Relaxed structures: WMoAl10

In WMoAl10, one Al atom in 30 (site 2 of 5) was replaced by Zn or Cd. All runs used one cell of 36 atoms, in which the atoms and the lattice relaxed.

Zn substituting for Al (site 2 of 5) in WMoAl10 (P312), 1 in 30, relaxed in r2SCAN (VASP):
{"group": "R32", "cell": {"a": 8.436, "c": 26.434}, "sites": [["Al", "3a", 0, 0, 0], ["Al", "6c", 0, 0, 0.1668], ["Al", "6c", 0, 0, 0.3341], ["Al", "9d", 0, 0.6671, 0], ["Al", "9e", 0, 0.3304, 0.5], ["Al", "18f", 0.1093, 0.5531, 0.5833], ["Al", "18f", 0.1095, 0.5554, 0.9168], ["Al", "18f", 0.1103, 0.8876, 0.5826], ["Mo", "9d", 0, 0.3333, 0], ["W", "9e", 0, 0.6614, 0.5], ["Zn", "3b", 0, 0, 0.5]]}

Zn substituting for Al (site 2 of 5) in WMoAl10 (P312), 1 in 30, relaxed in PBE (Quantum ESPRESSO):
{"group": "R32", "cell": {"a": 8.51, "c": 26.606}, "sites": [["Al", "3b", 0, 0, 0.5], ["Al", "6c", 0, 0, 0.1659], ["Al", "6c", 0, 0, 0.3332], ["Al", "9d", 0, 0.3305, 0], ["Al", "9e", 0, 0.667, 0.5], ["Al", "18f", 0.1086, 0.5527, 0.0833], ["Al", "18f", 0.1088, 0.5551, 0.4168], ["Al", "18f", 0.11, 0.5559, 0.7494], ["Mo", "9e", 0, 0.3333, 0.5], ["W", "9d", 0, 0.6612, 0], ["Zn", "3a", 0, 0, 0]]}

Cd substituting for Al (site 2 of 5) in WMoAl10 (P312), 1 in 30, relaxed in r2SCAN (VASP):
{"group": "R32", "cell": {"a": 8.483, "c": 26.492}, "sites": [["Al", "3a", 0, 0, 0], ["Al", "6c", 0, 0, 0.1666], ["Al", "6c", 0, 0, 0.334], ["Al", "9d", 0, 0.6667, 0], ["Al", "9e", 0, 0.3346, 0.5], ["Al", "18f", 0.1056, 0.5547, 0.2505], ["Al", "18f", 0.109, 0.5523, 0.5835], ["Al", "18f", 0.1094, 0.5554, 0.9167], ["Cd", "3b", 0, 0, 0.5], ["Mo", "9d", 0, 0.3335, 0], ["W", "9e", 0, 0.6559, 0.5]]}
